Relaxed structures: Sr6ZnIn

In Sr6ZnIn, one Sr atom in 24 (12-fold site) was replaced by K, Y or Hf. All runs used one cell of 32 atoms, in which the atoms and the lattice relaxed.

Sr6ZnIn (C2/m), relaxed in PBEsol:
{"group": "C2/m", "cell": {"a": 8.036, "b": 8.044, "c": 10.899, "beta": 111.56}, "sites": [["In", "2b", 0, 0.5, 0], ["Sr", "4i", 0.2479, 0.5, 0.4958], ["Sr", "8j", 0.1577, 0.25, 0.8148], ["Zn", "2a", 0, 0, 0]]}

Sr6ZnIn (C2/m), relaxed in HSE06:
{"group": "C2/m", "cell": {"a": 8.263, "b": 8.275, "c": 11.153, "beta": 111.72}, "sites": [["In", "2b", 0, 0.5, 0], ["Sr", "4i", 0.2485, 0.5, 0.497], ["Sr", "8j", 0.1576, 0.25, 0.8153], ["Zn", "2a", 0, 0, 0]]}

Sr6ZnIn (C2/m), relaxed in HISS:
{"group": "C2/m", "cell": {"a": 8.281, "b": 8.293, "c": 11.185, "beta": 111.71}, "sites": [["In", "2b", 0, 0.5, 0], ["Sr", "4i", 0.2485, 0.5, 0.4971], ["Sr", "8j", 0.158, 0.25, 0.816], ["Zn", "2a", 0, 0, 0]]}

K substituting for Sr (12-fold site) in Sr6ZnIn (C2/m), 1 in 24, relaxed in PBEsol:
32
Lattice="-2.8437 -2.8437 10.1635 0.0061 -11.3847 -0.0011 11.3847 -0.0061 0.0011" pbc="T T T"
In 2.85 -8.539 0.009
In 8.543 -8.543 0.012
Zn 11.386 -5.7 0.001
In 8.541 -2.852 0.01
Sr 2.832 -11.389 1.855
Sr 8.564 -11.39 1.866
Sr 0.004 -8.537 1.892
Sr 5.696 -8.522 1.866
Sr 2.846 -5.691 1.882
Sr 8.543 -5.697 1.894
Sr 5.691 -2.869 1.856
Sr 0.005 -2.85 1.882
Sr 2.841 -8.53 5.044
Sr 8.553 -8.533 5.045
Sr 2.839 -2.856 5.044
Sr 8.55 -2.861 5.046
Sr 0.007 -11.385 5.119
K 5.698 -11.388 5.106
Sr 0.005 -5.691 5.125
Sr 5.695 -5.694 5.12
Sr 2.845 -11.384 8.298
Sr 8.554 -11.386 8.305
Sr 0.003 -8.54 8.278
Sr 5.7 -8.532 8.305
Sr 2.854 -5.691 8.273
Sr 8.54 -5.698 8.28
Sr 5.696 -2.857 8.299
Sr 0.004 -2.842 8.273
Zn 2.85 -8.538 10.157
In 0.005 -5.691 10.154
Zn -2.842 -2.845 10.157
Zn 2.849 -2.847 10.161

K substituting for Sr (12-fold site) in Sr6ZnIn (C2/m), 1 in 24, relaxed in r2SCAN:
32
Lattice="-2.8898 -2.8898 10.4656 0.0071 -11.5763 -0.0029 11.5763 -0.0071 0.0029" pbc="T T T"
In 2.898 -8.682 0.012
Zn 0.004 -5.788 -0.001
In 8.686 -2.901 0.015
Sr 2.882 -11.581 1.873
Sr 8.707 -11.579 1.887
Sr 0.002 -8.682 1.919
Sr 5.796 -8.668 1.887
Sr 2.895 -5.787 1.907
Sr 8.686 -5.797 1.921
Sr 0.004 -2.897 1.907
Sr 5.787 -2.917 1.876
Sr 2.898 -8.681 5.198
Sr 8.691 -8.684 5.207
Sr 2.896 -2.895 5.2
Sr 8.687 -2.901 5.201
Sr 0.009 -11.576 5.261
K 5.796 -11.579 5.271
Sr 0.007 -5.785 5.267
Sr 5.791 -5.79 5.264
Sr 2.904 -5.784 8.546
Sr 0.007 -2.888 8.546
Sr 2.891 -11.576 8.578
Sr 8.704 -11.577 8.59
Sr 0.007 -8.682 8.554
Sr 5.798 -8.671 8.59
Sr 8.686 -5.792 8.557
Sr 5.792 -2.908 8.581
In 5.799 -11.576 10.464
Zn 2.899 -8.679 10.461
In 0.006 -5.786 10.453
Zn -2.888 -2.892 10.461
Zn 2.896 -2.896 10.463

K substituting for Sr (12-fold site) in Sr6ZnIn (C2/m), 1 in 24, relaxed in HSE06:
32
Lattice="-2.9326 -2.9326 10.3883 0.0075 -11.7114 0.0074 11.7114 -0.0075 -0.0074" pbc="T T T"
In 2.931 -8.785 0.016
In 8.792 -8.786 0.015
Zn 0.004 -5.856 0.004
In 8.786 -2.936 0.009
Sr 2.918 -11.716 1.896
Sr 8.807 -11.716 1.905
Sr 0.004 -8.785 1.939
Sr 5.863 -8.772 1.905
Sr 2.93 -5.854 1.921
Sr 8.786 -5.863 1.932
Sr 0.006 -2.929 1.921
Sr 5.854 -2.949 1.889
Sr 0.006 -11.716 5.228
K 5.859 -11.719 5.225
Sr 2.922 -8.782 5.166
Sr 8.793 -8.785 5.165
Sr 0.003 -5.857 5.229
Sr 5.855 -5.861 5.221
Sr 2.92 -2.94 5.163
Sr 8.789 -2.945 5.159
Sr 2.92 -11.721 8.49
Sr 8.792 -11.721 8.494
Sr -0.002 -8.794 8.467
Sr 5.857 -8.786 8.494
Sr 2.929 -5.861 8.454
Sr 8.777 -5.869 8.46
Sr -0.001 -2.93 8.454
Sr 5.85 -2.947 8.482
Zn 2.926 -8.788 10.383
In -0.002 -5.861 10.374
Zn -2.929 -2.934 10.383
Zn 2.918 -2.941 10.369

Y substituting for Sr (12-fold site) in Sr6ZnIn (C2/m), 1 in 24, relaxed in PBEsol:
32
Lattice="-2.8171 -2.8171 10.08 0.003 -11.2954 -0.0068 11.2954 -0.003 0.0068" pbc="T T T"
Zn 0.003 -11.295 0.005
In 8.475 -8.473 0.038
Zn 0.003 -5.646 0.006
Zn 5.649 -5.65 0.012
In 2.825 -2.824 0.003
Sr 2.883 -11.296 1.897
Sr 8.417 -11.304 1.897
Sr 0.011 -8.481 1.873
Sr 5.643 -8.53 1.897
Sr 2.835 -5.65 1.879
Sr 8.464 -5.642 1.88
Sr -0.001 -2.814 1.879
Sr 5.649 -2.769 1.904
Sr 2.929 -8.569 4.996
Sr 8.378 -8.57 4.988
Sr 2.926 -2.723 4.998
Sr 8.376 -2.723 5.003
Sr 0.006 -11.292 5.083
Y 5.654 -11.294 5.113
Sr 0.003 -5.646 5.074
Sr 5.652 -5.647 5.09
Sr 2.878 -11.288 8.177
Sr 8.437 -11.29 8.179
Sr 0.008 -8.466 8.197
Sr 5.657 -8.511 8.179
Sr 2.831 -5.646 8.203
Sr 8.479 -5.644 8.204
Sr 0.003 -2.818 8.203
Sr 5.656 -2.774 8.184
Zn 2.828 -2.821 10.039
In 0.011 -11.291 10.053
In 5.653 -5.641 10.06

Y substituting for Sr (12-fold site) in Sr6ZnIn (C2/m), 1 in 24, relaxed in r2SCAN:
32
Lattice="-2.8645 -2.8645 10.353 0.0064 -11.4976 -0.0094 11.4976 -0.0064 0.0094" pbc="T T T"
Zn 0.005 -11.495 0.005
Zn 5.754 -5.753 0.014
Zn 0.004 -5.748 0.011
In 8.63 -8.626 0.054
Sr 2.934 -11.501 1.915
Sr 8.575 -11.512 1.915
Sr 5.744 -8.681 1.915
Sr 0.017 -8.633 1.89
Sr 2.889 -5.749 1.897
Sr 8.616 -5.741 1.9
Sr 0.003 -2.863 1.897
Sr 5.748 -2.824 1.924
Sr 2.988 -8.725 5.138
Sr 8.529 -8.727 5.124
Sr 2.983 -2.769 5.147
Sr 8.525 -2.771 5.148
Sr 0.01 -11.494 5.212
Y 5.758 -11.498 5.231
Sr 0.006 -5.746 5.204
Sr 5.756 -5.748 5.221
Sr 2.936 -11.487 8.434
Sr 8.593 -11.491 8.434
Sr 5.765 -8.663 8.434
Sr 0.011 -8.618 8.449
Sr 5.763 -2.822 8.443
Sr 2.888 -5.749 8.458
Sr 8.632 -5.747 8.458
Sr 0.003 -2.864 8.458
In 0.016 -11.491 10.324
In 0.012 -5.74 10.347
In 5.758 -5.743 10.334
Zn 2.882 -2.87 10.305

Y substituting for Sr (12-fold site) in Sr6ZnIn (C2/m), 1 in 24, relaxed in HSE06:
32
Lattice="-2.8942 -2.8942 10.3006 0.0057 -11.6178 -0.0099 11.6178 -0.0057 0.0099" pbc="T T T"
Zn 0.003 -11.614 0.005
Zn 0.001 -5.81 0.009
Zn 5.815 -5.814 0.015
In 8.72 -8.715 0.054
Sr 2.963 -11.622 1.929
Sr 8.664 -11.632 1.931
Sr 5.803 -8.771 1.931
Sr 0.017 -8.721 1.904
Sr 2.917 -5.809 1.91
Sr 8.708 -5.8 1.914
Sr 0.003 -2.895 1.91
Sr 5.808 -2.854 1.939
Sr 3.013 -8.81 5.115
Sr 8.624 -8.811 5.104
Sr 3.009 -2.802 5.123
Sr 8.62 -2.805 5.125
Sr 0.009 -11.614 5.181
Y 5.817 -11.618 5.197
Sr 0.006 -5.806 5.176
Sr 5.815 -5.808 5.191
Sr 2.966 -11.606 8.367
Sr 8.684 -11.611 8.367
Sr 5.824 -8.752 8.367
Sr 0.012 -8.708 8.383
Sr 2.918 -5.809 8.392
Sr 8.722 -5.805 8.393
Sr 0.002 -2.893 8.392
Sr 5.824 -2.851 8.376
In 0.016 -11.612 10.271
In 0.013 -5.798 10.293
In 5.818 -5.801 10.281
Zn 2.913 -2.899 10.252

Hf substituting for Sr (12-fold site) in Sr6ZnIn (C2/m), 1 in 24, relaxed in PBEsol:
32
Lattice="-2.7988 -2.7988 10.0356 -0.0004 -11.2166 -0.0062 11.2166 0.0004 0.0062" pbc="T T T"
Zn 0.002 -11.215 0.014
Zn 0.001 -5.607 0.022
Zn 5.609 -5.606 0.02
In 8.417 -8.408 0.095
Sr 2.901 -11.218 1.901
Sr 8.311 -11.23 1.906
Sr 5.594 -8.513 1.906
Sr 0.019 -8.43 1.89
Sr 2.824 -5.609 1.888
Sr 8.394 -5.588 1.896
Sr -0.001 -2.784 1.888
Sr 5.607 -2.706 1.908
Sr 3.042 -8.645 4.981
Sr 8.179 -8.645 4.959
Sr 0 -5.608 5.047
Sr 3.038 -2.57 4.98
Sr 8.179 -2.565 4.987
Sr 0.002 -11.213 5.066
Hf 5.609 -11.215 5.125
Sr 5.612 -5.606 5.072
Sr 2.902 -11.205 8.113
Sr 8.328 -11.205 8.118
Sr 5.619 -8.496 8.118
Sr 0.003 -8.41 8.145
Sr 2.811 -5.612 8.143
Sr -0.004 -2.797 8.143
Sr 5.62 -2.705 8.119
Sr 8.415 -5.605 8.152
Zn 2.803 -2.805 9.948
In 0.008 -11.215 9.99
In 0.007 -5.601 10.029
In 5.61 -5.6 9.996

Hf substituting for Sr (12-fold site) in Sr6ZnIn (C2/m), 1 in 24, relaxed in r2SCAN:
32
Lattice="-2.8466 -2.8466 10.3102 0.0022 -11.4193 -0.0088 11.4193 -0.0022 0.0088" pbc="T T T"
Zn 0.004 -11.416 0.014
Zn 0.001 -5.709 0.034
Zn 5.714 -5.709 0.023
In 8.574 -8.558 0.119
Sr 2.95 -11.425 1.916
Sr 8.47 -11.439 1.921
Sr 5.693 -8.663 1.921
Sr 0.026 -8.583 1.909
Sr 2.877 -5.707 1.906
Sr 8.547 -5.687 1.918
Sr 0.004 -2.834 1.906
Sr 5.705 -2.763 1.925
Sr 3.116 -8.818 5.12
Sr 8.313 -8.82 5.084
Sr 3.111 -2.6 5.135
Sr 8.312 -2.597 5.129
Sr 0.005 -11.415 5.196
Hf 5.715 -11.417 5.239
Sr 0.001 -5.709 5.178
Sr 5.715 -5.708 5.205
Sr 2.961 -11.403 8.378
Sr 8.483 -11.405 8.378
Sr 0.005 -8.563 8.396
Sr 5.727 -8.649 8.378
Sr 2.869 -5.716 8.399
Sr 8.567 -5.708 8.405
Sr -0.006 -2.841 8.399
Sr 5.727 -2.752 8.387
Zn 2.854 -2.856 10.213
In 0.011 -11.414 10.262
In 0.011 -5.7 10.289
In 5.716 -5.702 10.271

Hf substituting for Sr (12-fold site) in Sr6ZnIn (C2/m), 1 in 24, relaxed in HSE06:
32
Lattice="-2.8755 -2.8755 10.2734 0.0018 -11.5307 -0.0076 11.5307 -0.0018 0.0076" pbc="T T T"
Zn 0.002 -11.524 0.023
Zn -0.001 -5.767 0.038
Zn 5.773 -5.766 0.03
In 8.658 -8.641 0.129
Sr 2.984 -11.536 1.935
Sr 8.547 -11.55 1.94
Sr 5.749 -8.752 1.94
Sr 0.027 -8.665 1.926
Sr 2.904 -5.763 1.92
Sr 8.632 -5.741 1.934
Sr 0.003 -2.862 1.92
Sr 5.761 -2.785 1.943
Sr 3.14 -8.899 5.105
Sr 8.402 -8.897 5.064
Sr 3.131 -2.636 5.116
Sr 8.398 -2.628 5.112
Sr 0.004 -11.527 5.176
Hf 5.769 -11.529 5.213
Sr -0.001 -5.767 5.159
Sr 5.77 -5.764 5.184
Sr 2.994 -11.515 8.325
Sr 8.559 -11.518 8.325
Sr 5.781 -8.74 8.325
Sr 0.005 -8.648 8.344
Sr 2.896 -5.774 8.346
Sr -0.008 -2.87 8.346
Sr 5.782 -2.774 8.333
Sr 8.649 -5.764 8.352
In 0.009 -11.528 10.219
In 0.01 -5.757 10.249
In 5.769 -5.759 10.227
Zn 2.883 -2.883 10.169

Hf substituting for Sr (12-fold site) in Sr6ZnIn (C2/m), 1 in 24, relaxed in HISS:
32
Lattice="-2.8858 -2.8858 10.2691 -0.0043 -11.5671 -0.008 11.5671 0.0043 0.008" pbc="T T T"
Zn -0.003 -11.562 0.034
Zn -0.005 -5.786 0.02
Zn 5.786 -5.78 0.042
In 8.68 -8.664 0.148
Sr 2.984 -11.566 1.931
Sr 8.575 -11.594 1.933
Sr 5.75 -8.769 1.933
Sr 0.032 -8.69 1.917
Sr 2.907 -5.783 1.914
Sr 8.658 -5.745 1.925
Sr -0.002 -2.874 1.914
Sr 5.782 -2.793 1.939
Sr 3.188 -8.976 5.111
Sr 8.482 -8.862 5.058
Sr 3.097 -2.685 5.122
Sr 8.372 -2.589 5.119
Sr -0.005 -11.567 5.174
Hf 5.782 -11.562 5.164
Sr 0.003 -5.779 5.155
Sr 5.781 -5.782 5.182
Sr 8.582 -11.555 8.328
Sr 2.996 -11.541 8.331
Sr 5.79 -8.762 8.328
Sr 0 -8.674 8.347
Sr 5.807 -2.781 8.339
Sr 2.899 -5.797 8.353
Sr 8.674 -5.777 8.355
Sr -0.015 -2.882 8.353
In 0.003 -11.564 10.208
In 5.784 -5.774 10.216
Zn 2.891 -2.89 10.153
In 0.006 -5.775 10.253
